Relaxed structures: HfTiSi2O8

One point defect at a time was put into HfTiSi2O8: O vacancy (site 2 of 8); O vacancy (site 3 of 8). The perfect cell has 36 atoms. Its lattice was held, and the atoms relaxed.

HfTiSi2O8 (Cm), relaxed in r2SCAN:
{"group": "Cm", "cell": {"a": 11.354, "b": 3.637, "c": 6.989, "beta": 106.07}, "sites": [["Hf", "2a", 0.0962, 0, 0.6938], ["O", "2a", 0.0432, 0, 0.3642], ["O", "2a", 0.1176, 0, 0.9935], ["O", "2a", 0.1626, 0.5, 0.6807], ["O", "2a", 0.2408, 0.5, 0.2891], ["O", "2a", 0.2923, 0, 0.7489], ["O", "2a", 0.3673, 0, 0.2873], ["O", "2a", 0.3711, 0.5, 0.0175], ["O", "2a", 0.4183, 0.5, 0.6475], ["Si", "2a", 0.3201, 0.5, 0.7776], ["Si", "2a", 0.3879, 0.5, 0.2544], ["Ti", "2a", 0.1827, 0, 0.2456]]}

HfTiSi2O8 (Cm), relaxed in PBEsol:
{"group": "Cm", "cell": {"a": 11.403, "b": 3.633, "c": 6.927, "beta": 105.9}, "sites": [["Hf", "2a", 0.0968, 0, 0.6945], ["O", "2a", 0.044, 0, 0.3643], ["O", "2a", 0.1165, 0, 0.994], ["O", "2a", 0.1629, 0.5, 0.6806], ["O", "2a", 0.2396, 0.5, 0.2893], ["O", "2a", 0.2918, 0, 0.7443], ["O", "2a", 0.3666, 0, 0.2909], ["O", "2a", 0.372, 0.5, 0.0179], ["O", "2a", 0.4188, 0.5, 0.6422], ["Si", "2a", 0.3205, 0.5, 0.7753], ["Si", "2a", 0.3879, 0.5, 0.2586], ["Ti", "2a", 0.1825, 0, 0.2481]]}

A neutral O vacancy (site 2 of 8) in HfTiSi2O8 (Cm), 36-atom cell, spin-polarized, relaxed in r2SCAN (doubtful: the result may have an error that comes from the set-up or the analysis):
35
Lattice="1.8509 -3.6371 -6.7395 -3.8255 1.8186 -6.6686 5.6764 5.4557 -0.0709" pbc="T T T"
O 0.242 -0.008 -11.476
O 1.706 1.801 -11.544
O 3.549 3.635 -10.981
O 1.447 0.318 -9.037
O 1.741 3.635 -9.03
Hf 3.379 -0.063 -8.781
O -0.358 2.312 -8.846
O -1.309 0.041 -8.705
O 4.391 1.762 -8.748
Hf 3.591 3.626 -8.748
O 0.165 -1.814 -8.353
Si 0.337 3.626 -8.258
Si 5.939 2.006 -8.194
Si 0.243 -0.17 -8.142
O 3.228 -0.058 -6.8
O -2.457 1.924 -6.791
O 3.326 3.611 -6.781
O 6.096 1.691 -6.658
O 0.41 3.627 -6.65
O 0.346 0.159 -6.606
Ti 3.486 0.019 -5.051
Ti -2.199 1.845 -5.078
Si 0.068 0.007 -5.003
Si 5.826 1.774 -5.047
Ti 3.489 3.603 -5.022
Si 0.106 3.656 -5.037
O 5.533 3.657 -4.949
O -0.211 1.83 -4.786
O 4.14 1.821 -4.786
O 4.035 5.473 -4.814
O 1.566 0.036 -4.23
O 1.594 3.608 -4.228
O 5.263 5.131 -2.377
O 3.45 3.106 -2.19
Hf 1.534 0.06 -2.122

A neutral O vacancy (site 3 of 8) in HfTiSi2O8 (Cm), 36-atom cell, spin-polarized, relaxed in r2SCAN (doubtful: the result may have an error that comes from the set-up or the analysis):
35
Lattice="1.8509 -3.6371 -6.7395 -3.8255 1.8186 -6.6686 5.6764 5.4557 -0.0709" pbc="T T T"
O 0.247 0.003 -11.624
O 1.719 1.808 -11.572
O 3.463 3.669 -10.95
O 1.532 0.007 -9.195
O 4.336 1.815 -8.961
O 1.558 3.618 -9.042
Hf 3.472 0.02 -8.829
Hf 3.477 3.6 -8.762
O -1.46 -0.014 -8.726
O -0.098 1.825 -8.514
O -0.029 -1.822 -8.401
Si 0.202 -0.034 -8.263
Si 5.896 1.818 -8.245
Si 0.186 3.643 -8.172
O 3.142 0.233 -6.883
O 3.221 3.523 -6.776
O 0.365 0.058 -6.673
O 6.072 1.827 -6.641
O 0.433 3.563 -6.591
Ti 3.56 0.024 -5.215
Si 0.068 0.016 -5.103
Ti 3.487 3.618 -5.08
Si 5.792 1.819 -5.044
Si 0.126 3.617 -5.01
O 5.514 3.685 -4.883
O 4.029 5.442 -4.903
Ti -2.223 1.834 -4.843
O -0.181 1.786 -4.757
O 4.106 1.837 -4.717
O 1.657 0.025 -4.402
O 1.672 3.589 -4.27
Hf 1.718 0.001 -2.427
O -0.174 -0.035 -2.142
O 2.303 1.805 -1.869
O 3.763 3.607 -1.741
